Trigonal BaSb2Cr2O8 from first principles

The starting structure is that of BaNi2As2O8 (R-3), with Ni replaced by Cr, and As replaced by Sb.

Method
VASP relaxed the atoms and the lattice in PBE+U, with PBE PAW potentials (O, Cr_pv, Sb, Ba_sv_GW), a 520 eV cutoff, Gaussian smearing of 0.05 eV, U = 3.7 eV on Cr d and 5×5×5 k-points along the computed cell's own vectors. r2SCAN was run once at that geometry, with no U, from the same starting spins. Its potential for Cr has the 3p shell in the core. The spins are collinear and spin–orbit coupling is left out, so no moment has an orbital part. An atom's moment is the part within a sphere round it, so the atoms' moments needn't add up to the cell's. In a test, such moments on V to Ni lay typically 0.2 to 0.4 μB from measured ordered moments. In a test, a search of spin orders like the one below ended with antiparallel spins for three in four known antiferromagnets, and with parallel ones for seven in eight ferromagnets.

Computing times, on virtual CPUs of a shared server
Method | k-points | Work | Runs | Total CPU time
PBE+U (VASP) | 5×5×5 | 1 cell of 13 atoms, relaxed | 6 | 2.5 h
r2SCAN (VASP) | 5×5×5 | 1 cell of 13 atoms, fixed geometry | 1 | 17 min
A total includes any relaxation, mostly from another method's geometry, and further runs for band edges, spin states, other properties or references, whose cells and meshes can differ.

The PBE+U formation energy is against the pure elements, each relaxed by the same method but with no U on Cr. It includes the fitted corrections of Wang et al. (2021) that the Materials Project uses: −0.687 eV for each O and −1.999 eV for each Cr. In a test on known compounds, such values lay typically 0.05 eV per atom from measured enthalpies, and over 0.18 in one case of ten. It doesn't show whether the crystal is stable against other compounds.

Structure
The crystal is trigonal, R-3 (No. 148, hexagonal axes), with a = 5.348 Å, c = 23.198 Å. These and the sites are of the conventional cell, and the computed one has 13 atoms.

Element | Site | Position | Spin moment in PBE+U (μB) | Spin moment in r2SCAN (μB)
O | 6c | 0, 0, 0.1429 | 0.00 | 0.00
O | 18f | 0.0522, 0.3421, 0.2832 | −0.02 | 0.00
Cr | 6c | 0, 0, 0.3313 | 2.94 | 2.87
Sb | 6c | 0, 0, 0.0622 | 0.01 | 0.01
Ba | 3b | 0, 0, 1/2 | 0.00 | 0.00

Results
Net spin moment of the 13-atom cell: PBE+U gives 6.00 μB, r2SCAN gives 5.99 μB
Formation energy: PBE+U gives −2.143 eV/atom
Volume: PBE+U gives 14.73 Å³ per atom

In PBE+U the state given has parallel spins, and a gap at the computed k-points. Its spins started with sizes of 4 μB on Cr. The crystal was first relaxed from a start with parallel spins, and two other patterns of signs were then tried at that geometry. The first state is the one given. The nearest other had antiparallel spins that cancel, and lay within 1 meV per atom of Cr of it, above or below. So small a difference leaves the true order open. The relaxation kept the symmetry of the atoms and their starting spins. Any distortions of under 0.02 Å were then averaged out.